Relaxed structures: Fe3PtN

The amount of C in Fe3PtN was varied, by putting it in place of one N atom in cells of 40 and 20 atoms. In each cell the atoms and the lattice relaxed.

Fe3PtN (Pm-3m), spin-polarized, relaxed in PBEsol (Quantum ESPRESSO):
{"group": "Pm-3m", "cell": {"a": 3.797}, "sites": [["Fe", "3c", 0, 0.5, 0.5], ["N", "1b", 0.5, 0.5, 0.5], ["Pt", "1a", 0, 0, 0]]}

Fe3PtN (Pm-3m), spin-polarized, relaxed in LDA (our DFT code):
{"group": "Pm-3m", "cell": {"a": 3.75}, "sites": [["Fe", "3c", 0, 0.5, 0.5], ["N", "1b", 0.5, 0.5, 0.5], ["Pt", "1a", 0, 0, 0]]}

Fe3PtN (Pm-3m), spin-polarized, relaxed in r2SCAN (our DFT code):
{"group": "Pm-3m", "cell": {"a": 3.845}, "sites": [["Fe", "3c", 0, 0.5, 0.5], ["N", "1b", 0.5, 0.5, 0.5], ["Pt", "1a", 0, 0, 0]]}

Fe3PtN (Pm-3m), spin-polarized, relaxed in OFR2 (VASP):
{"group": "Pm-3m", "cell": {"a": 3.82}, "sites": [["Fe", "3c", 0, 0.5, 0.5], ["N", "1b", 0.5, 0.5, 0.5], ["Pt", "1a", 0, 0, 0]]}

C substituting for N in Fe3PtN (Pm-3m), 12.5% C, spin-polarized, relaxed in PBEsol (Quantum ESPRESSO):
{"group": "Pm-3m", "cell": {"a": 7.597}, "sites": [["C", "1a", 0, 0, 0], ["Fe", "6e", 0, 0, 0.2498], ["Fe", "6f", 0.25, 0.5, 0.5], ["Fe", "12h", 0, 0.25, 0.5], ["N", "1b", 0.5, 0.5, 0.5], ["N", "3c", 0, 0.5, 0.5], ["N", "3d", 0, 0, 0.5], ["Pt", "8g", 0.25, 0.25, 0.25]]}

C substituting for N in Fe3PtN (Pm-3m), 12.5% C, spin-polarized, relaxed in LDA (our DFT code):
{"group": "Pm-3m", "cell": {"a": 7.497}, "sites": [["C", "1a", 0, 0, 0], ["Fe", "6e", 0, 0, 0.2498], ["Fe", "6f", 0.2497, 0.5, 0.5], ["Fe", "12h", 0, 0.2496, 0.5], ["N", "1b", 0.5, 0.5, 0.5], ["N", "3c", 0, 0.5, 0.5], ["N", "3d", 0, 0, 0.5], ["Pt", "8g", 0.2501, 0.2501, 0.2501]]}

C substituting for N in Fe3PtN (Pm-3m), 12.5% C, spin-polarized, relaxed in r2SCAN (our DFT code):
{"group": "Pm-3m", "cell": {"a": 7.703}, "sites": [["C", "1a", 0, 0, 0], ["Fe", "6e", 0, 0, 0.2493], ["Fe", "6f", 0.2504, 0.5, 0.5], ["Fe", "12h", 0, 0.2502, 0.5], ["N", "1b", 0.5, 0.5, 0.5], ["N", "3c", 0, 0.5, 0.5], ["N", "3d", 0, 0, 0.5], ["Pt", "8g", 0.2497, 0.2497, 0.2497]]}

C substituting for N in Fe3PtN (Pm-3m), 12.5% C, spin-polarized, relaxed in OFR2 (VASP):
{"group": "Pm-3m", "cell": {"a": 7.641}, "sites": [["C", "1a", 0, 0, 0], ["Fe", "6e", 0, 0, 0.25], ["Fe", "6f", 0.2501, 0.5, 0.5], ["Fe", "12h", 0, 0.2501, 0.5], ["N", "1b", 0.5, 0.5, 0.5], ["N", "3c", 0, 0.5, 0.5], ["N", "3d", 0, 0, 0.5], ["Pt", "8g", 0.2498, 0.2498, 0.2498]]}

C substituting for N in Fe3PtN (Pm-3m), 25% C, spin-polarized, relaxed in PBEsol (Quantum ESPRESSO):
{"group": "Im-3m", "cell": {"a": 7.598}, "sites": [["C", "2a", 0, 0, 0], ["Fe", "12d", 0, 0.25, 0.5], ["Fe", "12e", 0, 0, 0.2497], ["N", "6b", 0, 0, 0.5], ["Pt", "8c", 0.25, 0.25, 0.25]]}

C substituting for N in Fe3PtN (Pm-3m), 25% C, spin-polarized, relaxed in LDA (our DFT code):
{"group": "Im-3m", "cell": {"a": 7.482}, "sites": [["C", "2a", 0, 0, 0], ["Fe", "12d", 0, 0.25, 0.5], ["Fe", "12e", 0, 0, 0.25], ["N", "6b", 0, 0, 0.5], ["Pt", "8c", 0.25, 0.25, 0.25]]}

C substituting for N in Fe3PtN (Pm-3m), 25% C, spin-polarized, relaxed in r2SCAN (our DFT code):
{"group": "Im-3m", "cell": {"a": 7.709}, "sites": [["C", "2a", 0, 0, 0], ["Fe", "12d", 0, 0.25, 0.5], ["Fe", "12e", 0, 0, 0.2491], ["N", "6b", 0, 0, 0.5], ["Pt", "8c", 0.25, 0.25, 0.25]]}

C substituting for N in Fe3PtN (Pm-3m), 25% C, spin-polarized, relaxed in OFR2 (VASP):
{"group": "Im-3m", "cell": {"a": 7.648}, "sites": [["C", "2a", 0, 0, 0], ["Fe", "12d", 0, 0.25, 0.5], ["Fe", "12e", 0, 0, 0.2498], ["N", "6b", 0, 0, 0.5], ["Pt", "8c", 0.25, 0.25, 0.25]]}
